Relaxed structures: Zn3Se2Te

In Zn3Se2Te, every Zn atom was replaced by Cd or Hg. Each began in the structure of Zn3Se2Te, and the atoms and the lattice relaxed within its symmetry.

Zn3Se2Te (C222), relaxed in r2SCAN:
{"group": "C222", "cell": {"a": 5.823, "b": 17.445, "c": 5.812}, "sites": [["Se", "2b", 0, 0.5, 0], ["Se", "2d", 0, 0, 0.5], ["Se", "4h", 0, 0.3365, 0.5], ["Te", "4g", 0, 0.1657, 0], ["Zn", "4k", 0.25, 0.25, 0.2743], ["Zn", "8l", 0.2409, 0.4208, 0.744]]}

Zn3Se2Te (C222), relaxed in PBEsol:
{"group": "C222", "cell": {"a": 5.785, "b": 17.33, "c": 5.776}, "sites": [["Se", "2b", 0, 0.5, 0], ["Se", "2d", 0, 0, 0.5], ["Se", "4h", 0, 0.3365, 0.5], ["Te", "4g", 0, 0.1658, 0], ["Zn", "4k", 0.25, 0.25, 0.2747], ["Zn", "8l", 0.241, 0.4208, 0.7441]]}

Cd3Se2Te (C222), relaxed in r2SCAN:
{"group": "C222", "cell": {"a": 6.282, "b": 18.813, "c": 6.27}, "sites": [["Cd", "4k", 0.25, 0.25, 0.2739], ["Cd", "8l", 0.2419, 0.4207, 0.7442], ["Se", "2b", 0, 0.5, 0], ["Se", "2d", 0, 0, 0.5], ["Se", "4h", 0, 0.3366, 0.5], ["Te", "4g", 0, 0.1658, 0]]}

Cd3Se2Te (C222), relaxed in PBEsol:
{"group": "C222", "cell": {"a": 6.224, "b": 18.64, "c": 6.216}, "sites": [["Cd", "4k", 0.25, 0.25, 0.2739], ["Cd", "8l", 0.2421, 0.4206, 0.7444], ["Se", "2b", 0, 0.5, 0], ["Se", "2d", 0, 0, 0.5], ["Se", "4h", 0, 0.3365, 0.5], ["Te", "4g", 0, 0.166, 0]]}

Hg3Se2Te (C222), relaxed in PBEsol:
{"group": "C222", "cell": {"a": 6.261, "b": 18.759, "c": 6.263}, "sites": [["Hg", "4k", 0.25, 0.25, 0.2736], ["Hg", "8l", 0.2442, 0.4202, 0.7463], ["Se", "2b", 0, 0.5, 0], ["Se", "2d", 0, 0, 0.5], ["Se", "4h", 0, 0.3366, 0.5], ["Te", "4g", 0, 0.1665, 0]]}
